Relaxed structures: Ag2Se

Films of Ag2Se with (001) faces were cut to different thicknesses. Each has the bulk's composition, and bare surfaces. The in-plane lattice was held at the bulk's, and all atoms relaxed.

Ag2Se (P212121), relaxed in PBE (VASP):
{"group": "P2_12_12_1", "cell": {"a": 4.528, "b": 7.082, "c": 7.688}, "sites": [["Ag", "4a", 0.0181, 0.2328, 0.8774], ["Ag", "4a", 0.1911, 0.6197, 0.0555], ["Se", "4a", 0.1198, 0.9932, 0.1644]]}

The (001) surface of Ag2Se (P212121), 3.8 Å film, relaxed in PBE (VASP):
6
Lattice="4.5284 0 0 0 7.0824 0 0 0 15.529" pbc="T T F"
Se 0.851 3.598 6.495
Ag 2.121 1.401 7.112
Ag 3.045 4.559 7.434
Ag 0.781 6.065 8.095
Ag 4.386 2.14 8.417
Se 3.115 7.025 9.034

The (001) surface of Ag2Se (P212121), 7.7 Å film, relaxed in PBE (VASP):
12
Lattice="4.5284 0 0 0 7.0824 0 0 0 19.3717" pbc="T T F"
Se 0.002 3.095 6.389
Ag 2.266 2.314 7.203
Ag 0.011 5.369 7.59
Se 2.277 6.711 7.894
Ag 0.002 2.704 9.026
Ag 2.267 4.596 9.372
Ag 2.262 1.055 10
Ag 4.526 6.245 10.345
Se 2.252 3.17 11.478
Ag 4.517 1.828 11.781
Ag 2.262 5.855 12.168
Se 4.527 6.636 12.983

The (001) surface of Ag2Se (P212121), 11.5 Å film, relaxed in PBE (VASP):
18
Lattice="4.5284 0 0 0 7.0824 0 0 0 23.2145" pbc="T T F"
Se 0.774 3.882 6.168
Ag 3.033 4.868 6.913
Ag 1.97 1.959 7.318
Ag 0.814 6.159 7.948
Se 3.103 0.241 8.798
Ag 4.293 3.06 8.771
Se 2.154 3.562 10.454
Ag 1.147 1.034 10.659
Ag 0.05 5.29 10.68
Ag 2.314 5.333 12.534
Ag 3.411 2.507 12.556
Se 4.419 7.061 12.761
Ag 2.029 0.482 14.444
Se 0.839 3.3 14.417
Ag 3.078 4.464 15.267
Ag 4.234 1.582 15.896
Ag 0.769 5.756 16.301
Se 3.038 6.741 17.047

The (001) surface of Ag2Se (P212121), 15.4 Å film, relaxed in PBE (VASP):
24
Lattice="4.5284 0 0 0 7.0824 0 0 0 27.0573" pbc="T T F"
Se 0.608 3.663 6.128
Ag 2.888 4.44 7.017
Ag 1.693 1.707 7.338
Ag 0.641 5.904 7.85
Se 2.88 7.069 8.815
Ag 4.038 2.593 8.955
Se 1.781 3.427 10.353
Ag 4.336 5.278 10.618
Ag 1.25 0.784 10.952
Ag 3.61 2.569 12.141
Ag 2.114 5.138 12.454
Se 3.999 7.004 12.797
Se 0.529 3.463 14.261
Ag 2.414 1.597 14.603
Ag 0.918 6.11 14.916
Ag 3.278 4.325 16.105
Ag 0.193 1.737 16.44
Se 2.748 6.968 16.705
Ag 0.49 6.135 18.103
Se 1.649 3.528 18.242
Ag 3.887 2.363 19.208
Ag 2.836 5.248 19.719
Ag 1.64 0.899 20.04
Se 3.921 0.122 20.929
